Relaxed structures: BaH2

In BaH2, every Ba atom was replaced by Ca or Sr. Each began in the structure of BaH2, and the atoms and the lattice relaxed within its symmetry.

CaH2 (Pnma), relaxed in optB88-vdW (CP2K):
{"group": "Pnma", "cell": {"a": 5.861, "b": 3.537, "c": 6.743}, "sites": [["Ca", "4c", 0.2398, 0.75, 0.6115], ["H", "4c", 0.027, 0.25, 0.8242], ["H", "4c", 0.1445, 0.25, 0.4279]]}

SrH2 (Pnma), relaxed in optB88-vdW (CP2K):
{"group": "Pnma", "cell": {"a": 6.332, "b": 3.829, "c": 7.294}, "sites": [["H", "4c", 0.0275, 0.25, 0.8224], ["H", "4c", 0.1448, 0.25, 0.4282], ["Sr", "4c", 0.2397, 0.75, 0.6123]]}

SrH2 (Pnma), held on the lattice of BaH2, relaxed in optB88-vdW (CP2K):
{"group": "Pnma", "cell": {"a": 6.807, "b": 4.142, "c": 7.87}, "sites": [["H", "4c", 0.0184, 0.25, 0.8386], ["H", "4c", 0.139, 0.25, 0.4239], ["Sr", "4c", 0.2426, 0.75, 0.6031]]}
